Relaxed structures: Zn5Se4Te

The amount of Sb in Zn5Se4Te was varied, by putting it in place of one Zn atom (site 1 of 3) in cells of 20 and 10 atoms. In each cell the atoms and the lattice relaxed.

Sb substituting for Zn (site 1 of 3) in Zn5Se4Te (I-4m2), 10% Sb, relaxed in PBEsol (VASP):
20
Lattice="-4.029 4.1445 0 -4.0292 -4.1446 0 2.0146 2.0723 14.6409" pbc="T T T"
Zn 0 0 -0.001
Zn -4.029 0 0.109
Se -4.023 -2.096 1.391
Se -4.035 2.096 1.391
Zn -2.015 -2.072 2.8
Zn -2.015 2.072 2.775
Se -6.038 -0.008 4.133
Se -2.021 0.008 4.133
Zn -4.029 0 5.529
Zn 0 0 5.513
Te -4.051 -2.077 7.113
Te -4.007 2.076 7.113
Zn -2.015 -2.072 8.72
Sb -2.015 2.072 9.432
Se -2.013 -0.41 10.582
Se -2.016 4.555 10.582
Zn -4.029 0 11.933
Zn 0 0 11.938
Se -3.974 2.07 13.292
Se -0.055 2.074 13.292

Sb substituting for Zn (site 1 of 3) in Zn5Se4Te (I-4m2), 20% Sb, spin-polarized, relaxed in PBEsol (VASP):
10
Lattice="0 -4.027 0 -3.9511 0 0 1.9755 -2.0135 -15.9472" pbc="T T T"
Zn -1.976 -2.014 -15.804
Se -1.976 -4.027 -14.416
Zn 0 -4.027 -12.986
Se 0 -2.014 -11.599
Zn -1.976 -2.014 -10.17
Te -1.976 -4.027 -8.506
Sb 0 -4.027 -6.152
Se 0 -2.014 -4.114
Zn -1.976 -2.014 -2.676
Se -1.976 -4.027 -1.287
